Relaxed structures: InGaN2

Hydrostatic pressure was applied to InGaN2. The atoms and the lattice relaxed at each pressure.

InGaN2 (P4/mmm), unstable to distortion according to a learned potential, relaxed in PBEsol (VASP):
{"group": "P4/mmm", "cell": {"a": 3.165, "c": 4.469}, "sites": [["Ga", "1a", 0, 0, 0], ["In", "1d", 0.5, 0.5, 0.5], ["N", "1b", 0, 0, 0.5], ["N", "1c", 0.5, 0.5, 0]]}

InGaN2 (P4/mmm), unstable to distortion according to a learned potential, relaxed in PBEsol+D3(BJ) (GPAW):
{"group": "P4/mmm", "cell": {"a": 3.14, "c": 4.434}, "sites": [["Ga", "1a", 0, 0, 0], ["In", "1d", 0.5, 0.5, 0.5], ["N", "1b", 0, 0, 0.5], ["N", "1c", 0.5, 0.5, 0]]}

InGaN2 (P4/mmm), unstable to distortion according to a learned potential, relaxed in TPSS (VASP):
{"group": "P4/mmm", "cell": {"a": 3.19, "c": 4.503}, "sites": [["Ga", "1a", 0, 0, 0], ["In", "1d", 0.5, 0.5, 0.5], ["N", "1b", 0, 0, 0.5], ["N", "1c", 0.5, 0.5, 0]]}

InGaN2 (P4/mmm), at 5 GPa, relaxed in PBEsol (VASP):
{"group": "P4/mmm", "cell": {"a": 3.14, "c": 4.433}, "sites": [["Ga", "1a", 0, 0, 0], ["In", "1d", 0.5, 0.5, 0.5], ["N", "1b", 0, 0, 0.5], ["N", "1c", 0.5, 0.5, 0]]}

InGaN2 (P4/mmm), at 5 GPa, relaxed in PBEsol+D3(BJ) (GPAW):
{"group": "P4/mmm", "cell": {"a": 3.117, "c": 4.401}, "sites": [["Ga", "1a", 0, 0, 0], ["In", "1d", 0.5, 0.5, 0.5], ["N", "1b", 0, 0, 0.5], ["N", "1c", 0.5, 0.5, 0]]}

InGaN2 (P4/mmm), at 5 GPa, relaxed in TPSS (VASP):
{"group": "P4/mmm", "cell": {"a": 3.163, "c": 4.466}, "sites": [["Ga", "1a", 0, 0, 0], ["In", "1d", 0.5, 0.5, 0.5], ["N", "1b", 0, 0, 0.5], ["N", "1c", 0.5, 0.5, 0]]}

InGaN2 (P4/mmm), at 10 GPa, relaxed in PBEsol (VASP):
{"group": "P4/mmm", "cell": {"a": 3.116, "c": 4.401}, "sites": [["Ga", "1a", 0, 0, 0], ["In", "1d", 0.5, 0.5, 0.5], ["N", "1b", 0, 0, 0.5], ["N", "1c", 0.5, 0.5, 0]]}

InGaN2 (P4/mmm), at 10 GPa, relaxed in PBEsol+D3(BJ) (GPAW):
{"group": "P4/mmm", "cell": {"a": 3.096, "c": 4.372}, "sites": [["Ga", "1a", 0, 0, 0], ["In", "1d", 0.5, 0.5, 0.5], ["N", "1b", 0, 0, 0.5], ["N", "1c", 0.5, 0.5, 0]]}

InGaN2 (P4/mmm), at 10 GPa, relaxed in TPSS (VASP):
{"group": "P4/mmm", "cell": {"a": 3.139, "c": 4.431}, "sites": [["Ga", "1a", 0, 0, 0], ["In", "1d", 0.5, 0.5, 0.5], ["N", "1b", 0, 0, 0.5], ["N", "1c", 0.5, 0.5, 0]]}

InGaN2 (P4/mmm), at 20 GPa, relaxed in PBEsol (VASP):
{"group": "P4/mmm", "cell": {"a": 3.077, "c": 4.344}, "sites": [["Ga", "1a", 0, 0, 0], ["In", "1d", 0.5, 0.5, 0.5], ["N", "1b", 0, 0, 0.5], ["N", "1c", 0.5, 0.5, 0]]}

InGaN2 (P4/mmm), at 20 GPa, relaxed in PBEsol+D3(BJ) (GPAW):
{"group": "P4/mmm", "cell": {"a": 3.06, "c": 4.321}, "sites": [["Ga", "1a", 0, 0, 0], ["In", "1d", 0.5, 0.5, 0.5], ["N", "1b", 0, 0, 0.5], ["N", "1c", 0.5, 0.5, 0]]}

InGaN2 (P4/mmm), at 20 GPa, relaxed in TPSS (VASP):
{"group": "P4/mmm", "cell": {"a": 3.098, "c": 4.373}, "sites": [["Ga", "1a", 0, 0, 0], ["In", "1d", 0.5, 0.5, 0.5], ["N", "1b", 0, 0, 0.5], ["N", "1c", 0.5, 0.5, 0]]}
